Crystal record: Er6Co2Sn (Immm)

The starting structure is Materials Project mp-1213336.

Method
VASP relaxed the atoms and the lattice in PBE, with PBE PAW potentials (Co, Sn_d, Er_3), a 520 eV cutoff, Gaussian smearing of 0.1 eV and 4×4×4 k-points along the computed cell's own vectors. The spins are collinear and spin–orbit coupling is left out, so no moment has an orbital part. An atom's moment is the part within a sphere round it, so the atoms' moments needn't add up to the cell's.

Computing times, on virtual CPUs of a shared Intel Xeon server
Method | k-points | Work | Runs | Total CPU time
PBE (VASP) | 4×4×4 | 1 cell of 18 atoms, relaxed | 6 | 8.9 h
A total includes any relaxation, mostly from another method's geometry, and further runs for band edges, spin states, other properties or references, whose cells and meshes can differ.

The 4f electrons of Er are frozen in the core, as in Er³⁺, so no computed moment includes theirs. By Hund's rules the free ion has 9 μB, from spin and orbit together, and a crystal's field can lower that. The PBE formation energy is against the pure elements, each relaxed by the same method, and has no fitted corrections. In a test on known compounds, such values lay typically 0.05 eV per atom from measured enthalpies, and over 0.18 in one case of ten. It doesn't show whether the crystal is stable against other compounds.

Results
Net spin moment of the 18-atom cell, without the 4f electrons of Er: PBE gives 0.00 μB
Formation energy: PBE gives −0.356 eV/atom
Volume: PBE gives 24.41 Å³ per atom

In PBE the state given has no atom with a moment of 0.1 μB or more, and no gap or one of under 0.1 eV. Its spins started with sizes of 2.5 μB on Co. The crystal was first relaxed from a start with parallel spins, and two other patterns of signs were then tried at that geometry. Both ended with much the same moments as the first. An order that wasn't tried may lie lower. The relaxation kept the symmetry of the atoms and their starting spins. Any distortions of under 0.02 Å were then averaged out.

Structure
The crystal is orthorhombic, Immm (No. 71), with a = 9.383 Å, b = 9.494 Å, c = 9.863 Å. These and the sites are of the conventional cell, and the computed one has 18 atoms.

Element | Site | Position | Spin moment in PBE, without the 4f electrons of Er (μB)
Co | 4i | 0, 0, 0.3877 | 0.00
Co | 4g | 0, 0.1228, 0 | 0.00
Sn | 2b | 1/2, 0, 0 | 0.00
Sn | 2d | 0, 1/2, 0 | 0.00
Er | 8m | 0.1957, 0, 0.1838 | 0.00
Er | 8l | 0, 0.2870, 0.2325 | 0.00
Er | 8n | 0.2862, 0.3147, 0 | 0.00